Relaxed structures: PdNi6Cu3Sn2

In PdNi6Cu3Sn2, every Cu atom was replaced by Ag or Au. Each began in the structure of PdNi6Cu3Sn2, and the atoms and the lattice relaxed within its symmetry.

PdNi6Cu3Sn2 (P-3m1), unstable to distortion according to a learned potential, relaxed in PBEsol (VASP):
{"group": "P-3m1", "cell": {"a": 4.124, "c": 10.15}, "sites": [["Cu", "1b", 0, 0, 0.5], ["Cu", "2d", "1/3", "2/3", 0.8431], ["Ni", "2c", 0, 0, 0.2482], ["Ni", "2d", "1/3", "2/3", 0.0829], ["Ni", "2d", "1/3", "2/3", 0.583], ["Pd", "1a", 0, 0, 0], ["Sn", "2d", "1/3", "2/3", 0.3304]]}

PdNi6Ag3Sn2 (P-3m1), relaxed in PBEsol (VASP):
{"group": "P-3m1", "cell": {"a": 4.259, "c": 10.467}, "sites": [["Ag", "1b", 0, 0, 0.5], ["Ag", "2d", "1/3", "2/3", 0.8435], ["Ni", "2c", 0, 0, 0.2489], ["Ni", "2d", "1/3", "2/3", 0.0855], ["Ni", "2d", "1/3", "2/3", 0.5869], ["Pd", "1a", 0, 0, 0], ["Sn", "2d", "1/3", "2/3", 0.3312]]}

PdNi6Ag3Sn2 (P-3m1), held on the lattice of PdNi6Cu3Sn2, relaxed in r2SCAN (VASP):
{"group": "P-3m1", "cell": {"a": 4.142, "c": 10.193}, "sites": [["Ag", "1b", 0, 0, 0.5], ["Ag", "2d", "1/3", "2/3", 0.8419], ["Ni", "2c", 0, 0, 0.2493], ["Ni", "2d", "1/3", "2/3", 0.0851], ["Ni", "2d", "1/3", "2/3", 0.5861], ["Pd", "1a", 0, 0, 0], ["Sn", "2d", "1/3", "2/3", 0.3312]]}

PdNi6Ag3Sn2 (P-3m1), held on the lattice of PdNi6Cu3Sn2, relaxed in PBEsol (VASP):
{"group": "P-3m1", "cell": {"a": 4.124, "c": 10.15}, "sites": [["Ag", "1b", 0, 0, 0.5], ["Ag", "2d", "1/3", "2/3", 0.8418], ["Ni", "2c", 0, 0, 0.249], ["Ni", "2d", "1/3", "2/3", 0.0848], ["Ni", "2d", "1/3", "2/3", 0.5862], ["Pd", "1a", 0, 0, 0], ["Sn", "2d", "1/3", "2/3", 0.3313]]}
